Crystal record: BaB2GeO6 (R-3)

The starting structure is a calculated one from the Open Quantum Materials Database.

HSE06: hybrid DFT (our DFT code), gave the structure
MACE-MPA-0: machine-learned potential, relaxed for itself
r2SCAN+D3(BJ): meta-GGA DFT (our DFT code), relaxed for itself
HSE12: hybrid DFT (our DFT code), relaxed for itself

Computing times, on virtual CPUs of a shared AMD EPYC server
Method | k-points | One run
HSE06 (our DFT code) | 6×6×6 | 72 s on 2 CPUs
r2SCAN (our DFT code) | 6×6×6 | 39 s on 1 CPU
r2SCAN+D3(BJ) (our DFT code) | 6×6×6 | 19 s on 1 CPU
TASK (GPAW) | 6×6×6 | not given
HSE12 (our DFT code) | 3×3×3 | 31 s on 1 CPU
MACE-MPA-0 | n/a | under 1 s on 1 CPU
One run is the wall time to compute the 10-atom cell from scratch, at fixed geometry with those k-points, plus any analysis of its bands, orbitals and charges, which differs between methods. Semilocal runs correct the energies, forces and stresses of HSE12 (our DFT code) for a coarse k-mesh, and a single run's time leaves them out.

HSE12 is a refit of the screened hybrid HSE06, with more exact exchange.

{"space_group": "R-3 (No. 148, hexagonal axes)", "abc_angstrom": [4.842, 4.842, 17.323], "angles": [90, 90, 120], "sites": [["B", "6c", 0, 0, 0.2252], ["O", "18f", 0.0787, 0.3139, 0.2306], ["Ge", "3b", 0, 0, 0.5], ["Ba", "3a", 0, 0, 0]]}

Ba has 6 O at 2.71 Å; Ge has 6 O at 1.89 Å; B has 3 O at 1.37 Å.

Property | Method and value
Formation energy (eV/atom) | HSE06 gives −2.462, MACE-MPA-0 gives −2.519, r2SCAN+D3(BJ) gives −2.603
Mean static permittivity | r2SCAN+D3(BJ) gives 9.6
Bulk modulus (GPa) | MACE-MPA-0 gives 105, HSE12 gives 125
Mean electronic permittivity | r2SCAN+D3(BJ) gives 3.10
Shear modulus (GPa) | MACE-MPA-0 gives 50, HSE12 gives 55

At 0 K, PBEsol in our DFT code finds no imaginary vibration at the zone centre.